Computed properties of PtAg3Zn4 (P4/mmm)

The starting structure is a calculated one from the Alexandria database (agm005982031).

Structure relaxed by r2SCAN in our DFT code. Also run on that structure: the hybrid HISS+SOC (our DFT code). Relaxed separately: PBEsol (our DFT code) and the machine-learned potential SevenNet-l3i5.

Computing times, on virtual CPUs of a shared Intel Xeon server
Method | k-points | One run
r2SCAN (our DFT code) | 13×13×3 | 89 s on 1 CPU
r2SCAN (VASP) | 13×13×3 | not given
PBEsol (our DFT code) | 13×13×3 | 40 s on 1 CPU
r2SCAN-L (VASP) | 13×13×3 | not given
LAK (VASP) | 13×13×3 | not given
HSE06 (our DFT code) | 11×11×3 | 49 s on 8 CPUs
HISS+SOC (our DFT code) | 11×11×3 | 4 min on 16 CPUs
SevenNet-l3i5 | n/a | under 1 s on 1 CPU
One run is the wall time to compute the 8-atom cell from scratch, at fixed geometry with those k-points, plus any analysis of its bands, orbitals and charges, which differs between methods.

HISS+SOC tends to make a metal's bands too wide and its moments too large, so a GGA is often nearer to measurement. HISS is a doubly range-separated hybrid on PBE, with exact exchange only at middle range. The density of states is a broadened average over interpolated bands, and can be 20% or more from the value at the Fermi level itself.

data_PtAg3Zn4
_symmetry_space_group_name_H-M 'P4/mmm'
_symmetry_Int_Tables_number 123
_cell_length_a 2.925
_cell_length_b 2.925
_cell_length_c 14.202
_cell_angle_alpha 90
_cell_angle_beta 90
_cell_angle_gamma 90
loop_
_atom_site_label
_atom_site_fract_x
_atom_site_fract_y
_atom_site_fract_z
Zn1 0.5 0.5 0.1161
Zn2 0.5 0.5 0.3732
Ag1 0 0 0.5
Ag2 0 0 0.2462
Pt1 0 0 0

Formation energy (eV/atom): r2SCAN gives −0.175, PBEsol gives −0.185, SevenNet-l3i5 gives −0.191
Volume per atom (Å³): r2SCAN gives 15.18, PBEsol gives 14.86, SevenNet-l3i5 gives 15.99
Bulk modulus (GPa): PBEsol gives 129, SevenNet-l3i5 gives 103
Density of states at E_F (states/eV per atom): r2SCAN gives 0.27, PBEsol gives 0.27, HISS+SOC gives 0.21
Highest phonon at Γ (cm⁻¹): PBEsol gives 198, SevenNet-l3i5 gives 189

It has no band gap in r2SCAN. It has none in HSE06 or HISS+SOC either.

At 0 K, PBEsol finds an imaginary vibration in a supercell of 400 atoms, which may only come from too few k-points.